Relaxed structures: Pb5SSe2Te2

Films of Pb5SSe2Te2 were cut with (010) or (100) faces. Each has the bulk's composition, and bare surfaces. Indices refer to the conventional cell of the ordered crystal (Imm2). The in-plane lattice was held at the bulk's, and all atoms relaxed.

Pb5SSe2Te2 (Imm2), relaxed in r2SCAN (VASP):
{"group": "Imm2", "cell": {"a": 4.434, "b": 6.314, "c": 22.211}, "sites": [["Pb", "2a", 0, 0, 0.0125], ["Pb", "2a", 0, 0, 0.1967], ["Pb", "2a", 0, 0, 0.3956], ["Pb", "2a", 0, 0, 0.591], ["Pb", "2a", 0, 0, 0.8011], ["S", "2b", 0, 0.5, 0.6032], ["Se", "2b", 0, 0.5, 0.7985], ["Se", "2b", 0, 0.5, 0.9976], ["Te", "2b", 0, 0.5, 0.1972], ["Te", "2b", 0, 0.5, 0.4066]]}

The (010) surface of Pb5SSe2Te2 (Imm2), 9.3 Å film, relaxed in r2SCAN (VASP):
30
Lattice="22.2442 0 0 0 4.4333 0 0 0 19.2295" pbc="T T F"
Te 13.103 0 6.373
Te 17.786 0 6.362
Pb 2.455 2.217 6.507
Pb 6.9 2.217 6.527
Se 4.374 0 6.601
Se 22.233 0 6.598
S 8.653 0 6.712
Pb 10.986 2.217 6.658
Pb 15.669 2.217 6.664
Pb 20.322 2.217 6.746
Pb 4.402 0 9.615
Pb 8.991 0 9.615
Pb 13.38 0 9.615
Pb 17.888 0 9.615
Pb 22.064 0 9.615
Te 2.061 2.217 9.615
Te 6.662 2.217 9.615
Se 11.157 2.217 9.615
Se 15.568 2.217 9.615
S 19.896 2.217 9.615
S 8.653 0 12.517
Pb 20.322 2.217 12.483
Se 4.374 0 12.628
Se 22.233 0 12.631
Pb 10.986 2.217 12.572
Pb 15.669 2.217 12.565
Pb 2.455 2.217 12.722
Pb 6.9 2.217 12.702
Te 13.103 0 12.856
Te 17.786 0 12.867

The (010) surface of Pb5SSe2Te2 (Imm2), 9.3 Å film, relaxed in PBEsol (VASP):
30
Lattice="21.9174 0 0 0 4.377 0 0 0 19.2295" pbc="T T F"
Te 12.955 0 6.404
Te 17.603 0 6.383
Pb 2.323 2.188 6.536
Pb 6.669 2.188 6.543
Se 0.111 0 6.618
Se 4.416 0 6.632
S 8.6 0 6.736
Pb 10.692 2.188 6.695
Pb 15.345 2.188 6.698
Pb 19.958 2.188 6.79
Pb 4.357 0 9.615
Pb 8.88 0 9.615
Pb 13.182 0 9.615
Pb 17.595 0 9.615
Pb 21.724 0 9.615
Te 2.058 2.188 9.615
Te 6.616 2.188 9.615
Se 11.044 2.188 9.615
Se 15.38 2.188 9.615
S 19.621 2.188 9.615
Pb 19.958 2.188 12.439
S 8.6 0 12.493
Pb 10.692 2.188 12.534
Pb 15.345 2.188 12.531
Se 0.111 0 12.612
Se 4.416 0 12.597
Pb 2.323 2.188 12.694
Pb 6.669 2.188 12.687
Te 12.955 0 12.825
Te 17.603 0 12.846

The (100) surface of Pb5SSe2Te2 (Imm2), 8.8 Å film, relaxed in r2SCAN (VASP):
40
Lattice="6.3128 0 0 0 22.2442 0 0 0 19.5658" pbc="T T F"
Te 0 2.05 6.29
Te 0 6.783 6.27
Se 0 15.624 6.532
Pb 3.156 15.565 6.459
Pb 3.156 10.959 6.575
Se 0 11.2 6.565
Pb 3.156 20.112 6.557
Pb 3.156 2.219 6.671
Pb 3.156 6.753 6.724
S 0 19.95 6.693
Pb 0 4.421 8.254
S 3.156 8.944 8.403
Pb 0 9.043 8.384
Pb 0 13.445 8.389
Pb 0 17.803 8.408
Pb 0 22.036 8.414
Se 3.156 4.454 8.479
Te 3.156 13.325 8.495
Te 3.156 17.795 8.506
Se 3.156 22.204 8.46
Te 0 2.203 11.071
Te 0 6.673 11.06
Se 0 11.082 11.105
Se 0 15.576 11.086
Pb 3.156 2.323 11.177
Pb 3.156 6.681 11.158
Pb 3.156 10.914 11.152
S 0 20.066 11.163
Pb 3.156 20.165 11.182
Pb 3.156 15.543 11.312
Pb 0 17.875 12.842
S 3.156 8.828 12.873
Pb 0 13.341 12.895
Se 3.156 0.078 13.001
Se 3.156 4.502 13.033
Pb 0 8.99 13.009
Pb 0 22.081 12.991
Pb 0 4.443 13.107
Te 3.156 13.173 13.275
Te 3.156 17.905 13.296

The (100) surface of Pb5SSe2Te2 (Imm2), 8.8 Å film, relaxed in PBEsol (VASP):
40
Lattice="6.2289 0 0 0 21.9174 0 0 0 19.5658" pbc="T T F"
Te 0 2.002 6.302
Te 0 6.693 6.274
Se 0 15.4 6.52
Se 0 11.042 6.56
Pb 3.114 15.342 6.577
Pb 3.114 10.812 6.682
S 0 19.652 6.702
Pb 3.114 19.807 6.667
Pb 3.114 2.183 6.789
Pb 3.114 6.652 6.843
Pb 0 4.355 8.267
Pb 0 8.909 8.407
Pb 0 13.249 8.388
Pb 0 17.534 8.419
Pb 0 21.711 8.449
S 3.114 8.818 8.524
Se 3.114 4.387 8.612
Te 3.114 13.134 8.627
Te 3.114 17.531 8.643
Se 3.114 21.878 8.586
Te 0 2.176 10.939
Te 0 6.572 10.923
Se 0 10.919 10.979
Se 0 15.346 10.954
S 0 19.777 11.042
Pb 3.114 6.576 11.147
Pb 3.114 10.752 11.117
Pb 3.114 2.29 11.178
Pb 3.114 19.868 11.159
Pb 3.114 15.313 11.299
Pb 0 17.611 12.722
Pb 0 13.141 12.777
S 3.114 8.693 12.864
Pb 0 8.848 12.899
Pb 0 21.771 12.884
Se 3.114 0.083 13.006
Pb 0 4.383 12.988
Se 3.114 4.441 13.045
Te 3.114 12.961 13.264
Te 3.114 17.652 13.291
